Relaxed structures: InGeTe3

In InGeTe3, every In atom was replaced by Al, Ga or Tl. Each began in the structure of InGeTe3, and the atoms and the lattice relaxed within its symmetry.

AlGeTe3 (P21/m), held on the lattice of InGeTe3, relaxed in PBEsol (VASP):
{"group": "P2_1/m", "cell": {"a": 5.588, "b": 4.244, "c": 12.629, "beta": 94.17}, "sites": [["Al", "2e", 0.0276, 0.75, 0.3889], ["Ge", "2e", 0.2548, 0.25, 0.0564], ["Te", "2e", 0.2384, 0.75, 0.9039], ["Te", "2e", 0.2638, 0.75, 0.5851], ["Te", "2e", 0.2908, 0.75, 0.2264]]}
